Relaxed structures: Mg3BN3

In Mg3BN3, one Mg atom in 24 (4-fold site) was replaced by Er or Lu. All runs used one cell of 56 atoms, in which the atoms and the lattice relaxed.

Er substituting for Mg (4-fold site) in Mg3BN3 (P63/mmc), 1 in 24, spin-polarized, relaxed in PBEsol:
{"group": "P3m1", "cell": {"a": 7.126, "c": 16.041}, "sites": [["B", "1b", "1/3", "2/3", 0.008], ["B", "1b", "1/3", "2/3", 0.5077], ["B", "3d", 0.334, 0.167, 0.497], ["B", "3d", 0.3465, 0.1732, 0.9938], ["Er", "1a", 0, 0, 0.1164], ["Mg", "1a", 0, 0, 0.3818], ["Mg", "1b", "1/3", "2/3", 0.242], ["Mg", "1b", "1/3", "2/3", 0.74], ["Mg", "1c", "2/3", "1/3", 0.6217], ["Mg", "1c", "2/3", "1/3", 0.8747], ["Mg", "3d", 0.0106, 0.5053, 0.3801], ["Mg", "3d", 0.163, 0.3259, 0.6224], ["Mg", "3d", 0.1709, 0.3418, 0.8768], ["Mg", "3d", 0.333, 0.1665, 0.7534], ["Mg", "3d", 0.3381, 0.169, 0.2611], ["Mg", "3d", 0.5046, 0.0092, 0.1242], ["N", "1a", 0, 0, 0.2527], ["N", "1b", "1/3", "2/3", 0.0923], ["N", "1b", "1/3", "2/3", 0.4237], ["N", "1b", "1/3", "2/3", 0.5914], ["N", "1b", "1/3", "2/3", 0.924], ["N", "1c", "2/3", "1/3", 0.7482], ["N", "3d", 0.0007, 0.5003, 0.2523], ["N", "3d", 0.1669, 0.3337, 0.7494], ["N", "3d", 0.3331, 0.1666, 0.5807], ["N", "3d", 0.334, 0.167, 0.4127], ["N", "3d", 0.3346, 0.1673, 0.9101], ["N", "3d", 0.3553, 0.1777, 0.0777]]}

Lu substituting for Mg (4-fold site) in Mg3BN3 (P63/mmc), 1 in 24, spin-polarized, relaxed in PBEsol:
{"group": "P3m1", "cell": {"a": 7.144, "c": 15.947}, "sites": [["B", "1b", "1/3", "2/3", 0.0072], ["B", "1b", "1/3", "2/3", 0.5073], ["B", "3d", 0.3338, 0.1669, 0.496], ["B", "3d", 0.3393, 0.1696, 0.9954], ["Lu", "1a", 0, 0, 0.1179], ["Mg", "1a", 0, 0, 0.3816], ["Mg", "1b", "1/3", "2/3", 0.244], ["Mg", "1b", "1/3", "2/3", 0.7398], ["Mg", "1c", "2/3", "1/3", 0.6202], ["Mg", "1c", "2/3", "1/3", 0.875], ["Mg", "3d", 0.0108, 0.5054, 0.3814], ["Mg", "3d", 0.1632, 0.3263, 0.6211], ["Mg", "3d", 0.1708, 0.3416, 0.8768], ["Mg", "3d", 0.333, 0.1665, 0.7517], ["Mg", "3d", 0.3414, 0.1707, 0.262], ["Mg", "3d", 0.5033, 0.0065, 0.1244], ["N", "1a", 0, 0, 0.2494], ["N", "1b", "1/3", "2/3", 0.0921], ["N", "1b", "1/3", "2/3", 0.4226], ["N", "1b", "1/3", "2/3", 0.5914], ["N", "1b", "1/3", "2/3", 0.9228], ["N", "1c", "2/3", "1/3", 0.7478], ["N", "3d", 0.0011, 0.5006, 0.2525], ["N", "3d", 0.1667, 0.3333, 0.7491], ["N", "3d", 0.3327, 0.1663, 0.4111], ["N", "3d", 0.3331, 0.1666, 0.5802], ["N", "3d", 0.3353, 0.1676, 0.9115], ["N", "3d", 0.3452, 0.1726, 0.0805]]}

Lu substituting for Mg (4-fold site) in Mg3BN3 (P63/mmc), 1 in 24, spin-polarized, relaxed in r2SCAN:
{"group": "P3m1", "cell": {"a": 7.123, "c": 15.965}, "sites": [["B", "1b", "1/3", "2/3", 0.0077], ["B", "1b", "1/3", "2/3", 0.5079], ["B", "3d", 0.3246, 0.1623, 0.9945], ["B", "3d", 0.3332, 0.1666, 0.4958], ["Lu", "1a", 0, 0, 0.1157], ["Mg", "1a", 0, 0, 0.3802], ["Mg", "1b", "1/3", "2/3", 0.2403], ["Mg", "1b", "1/3", "2/3", 0.7413], ["Mg", "1c", "2/3", "1/3", 0.6222], ["Mg", "1c", "2/3", "1/3", 0.8766], ["Mg", "3d", 0.0116, 0.5058, 0.3796], ["Mg", "3d", 0.1627, 0.3254, 0.6231], ["Mg", "3d", 0.17, 0.34, 0.8779], ["Mg", "3d", 0.3335, 0.1667, 0.7555], ["Mg", "3d", 0.3403, 0.1701, 0.2606], ["Mg", "3d", 0.5052, 0.0104, 0.1233], ["N", "1a", 0, 0, 0.2497], ["N", "1b", "1/3", "2/3", 0.0921], ["N", "1b", "1/3", "2/3", 0.4237], ["N", "1b", "1/3", "2/3", 0.5914], ["N", "1b", "1/3", "2/3", 0.9239], ["N", "1c", "2/3", "1/3", 0.7488], ["N", "3d", 0.0011, 0.5005, 0.2516], ["N", "3d", 0.1667, 0.3334, 0.7501], ["N", "3d", 0.3328, 0.1664, 0.5794], ["N", "3d", 0.3329, 0.1665, 0.4114], ["N", "3d", 0.337, 0.1685, 0.9107], ["N", "3d", 0.3481, 0.1741, 0.0792]]}
